Relaxed structures: Lu

A uniaxial stress strained pure Lu along [0001]. Positive strain is tensile. The atoms and the rest of the lattice relaxed, so that the only stress is the imposed one.

Lu (P63/mmc), -2% uniaxial strain along [0001], relaxed in PBEsol (our DFT code):
{"group": "P6_3/mmc", "cell": {"a": 3.455, "c": 5.241}, "sites": [["Lu", "2c", "1/3", "2/3", 0.25]]}

Lu (P63/mmc), -2% uniaxial strain along [0001], relaxed in r2SCAN (our DFT code):
{"group": "P6_3/mmc", "cell": {"a": 3.515, "c": 5.34}, "sites": [["Lu", "2c", "1/3", "2/3", 0.25]]}

Lu (P63/mmc), -2% uniaxial strain along [0001], relaxed in PBE (CP2K):
{"group": "P6_3/mmc", "cell": {"a": 3.516, "c": 5.341}, "sites": [["Lu", "2c", "1/3", "2/3", 0.25]]}

Lu (P63/mmc), -1% uniaxial strain along [0001], relaxed in PBEsol (our DFT code):
{"group": "P6_3/mmc", "cell": {"a": 3.449, "c": 5.295}, "sites": [["Lu", "2c", "1/3", "2/3", 0.25]]}

Lu (P63/mmc), -1% uniaxial strain along [0001], relaxed in r2SCAN (our DFT code):
{"group": "P6_3/mmc", "cell": {"a": 3.51, "c": 5.395}, "sites": [["Lu", "2c", "1/3", "2/3", 0.25]]}

Lu (P63/mmc), -1% uniaxial strain along [0001], relaxed in PBE (CP2K):
{"group": "P6_3/mmc", "cell": {"a": 3.51, "c": 5.395}, "sites": [["Lu", "2c", "1/3", "2/3", 0.25]]}

Lu (P63/mmc), +1% uniaxial strain along [0001], relaxed in PBEsol (our DFT code):
{"group": "P6_3/mmc", "cell": {"a": 3.438, "c": 5.402}, "sites": [["Lu", "2c", "1/3", "2/3", 0.25]]}

Lu (P63/mmc), +1% uniaxial strain along [0001], relaxed in r2SCAN (our DFT code):
{"group": "P6_3/mmc", "cell": {"a": 3.499, "c": 5.504}, "sites": [["Lu", "2c", "1/3", "2/3", 0.25]]}

Lu (P63/mmc), +1% uniaxial strain along [0001], relaxed in PBE (CP2K):
{"group": "P6_3/mmc", "cell": {"a": 3.498, "c": 5.504}, "sites": [["Lu", "2c", "1/3", "2/3", 0.25]]}

Lu (P63/mmc), +2% uniaxial strain along [0001], relaxed in PBEsol (our DFT code):
{"group": "P6_3/mmc", "cell": {"a": 3.432, "c": 5.455}, "sites": [["Lu", "2c", "1/3", "2/3", 0.25]]}

Lu (P63/mmc), +2% uniaxial strain along [0001], relaxed in r2SCAN (our DFT code):
{"group": "P6_3/mmc", "cell": {"a": 3.493, "c": 5.558}, "sites": [["Lu", "2c", "1/3", "2/3", 0.25]]}

Lu (P63/mmc), +2% uniaxial strain along [0001], relaxed in PBE (CP2K):
{"group": "P6_3/mmc", "cell": {"a": 3.492, "c": 5.559}, "sites": [["Lu", "2c", "1/3", "2/3", 0.25]]}

Lu (P63/mmc), +2% uniaxial strain along [0001], other dimensions held, relaxed in PBEsol (our DFT code):
{"group": "P6_3/mmc", "cell": {"a": 3.443, "c": 5.455}, "sites": [["Lu", "2c", "1/3", "2/3", 0.25]]}

Lu (P63/mmc), +2% uniaxial strain along [0001], other dimensions held, relaxed in r2SCAN (our DFT code):
{"group": "P6_3/mmc", "cell": {"a": 3.504, "c": 5.558}, "sites": [["Lu", "2c", "1/3", "2/3", 0.25]]}

Lu (P63/mmc), +2% uniaxial strain along [0001], other dimensions held, relaxed in PBE (CP2K):
{"group": "P6_3/mmc", "cell": {"a": 3.504, "c": 5.559}, "sites": [["Lu", "2c", "1/3", "2/3", 0.25]]}
